Relaxed structures: V3C

The crystal structure of V3C was changed from Cmcm to Pnma or Pmmn. The composition was held, and the atoms and the lattice relaxed within each structure's symmetry.

V3C (Cmcm), relaxed in PBEsol (GPAW):
{"group": "Cmcm", "cell": {"a": 2.965, "b": 8.424, "c": 6.784}, "sites": [["C", "4c", 0, 0.2435, 0.25], ["V", "4c", 0, 0.0478, 0.75], ["V", "8f", 0, 0.3506, 0.5571]]}

V3C (Pnma), relaxed in PBEsol (GPAW):
{"group": "Pnma", "cell": {"a": 5.467, "b": 6.565, "c": 4.792}, "sites": [["C", "4c", 0.1319, 0.75, 0.4484], ["V", "4c", 0.0307, 0.25, 0.1573], ["V", "8d", 0.1764, 0.0595, 0.6554]]}

V3C (Pmmn), relaxed in PBEsol (GPAW):
{"group": "Pmmn", "origin": 2, "cell": {"a": 4.16, "b": 7.843, "c": 2.788}, "sites": [["C", "2b", 0.25, 0.75, 0.1208], ["V", "2a", 0.25, 0.25, 0.9429], ["V", "4e", 0.25, 0.5735, 0.616]]}
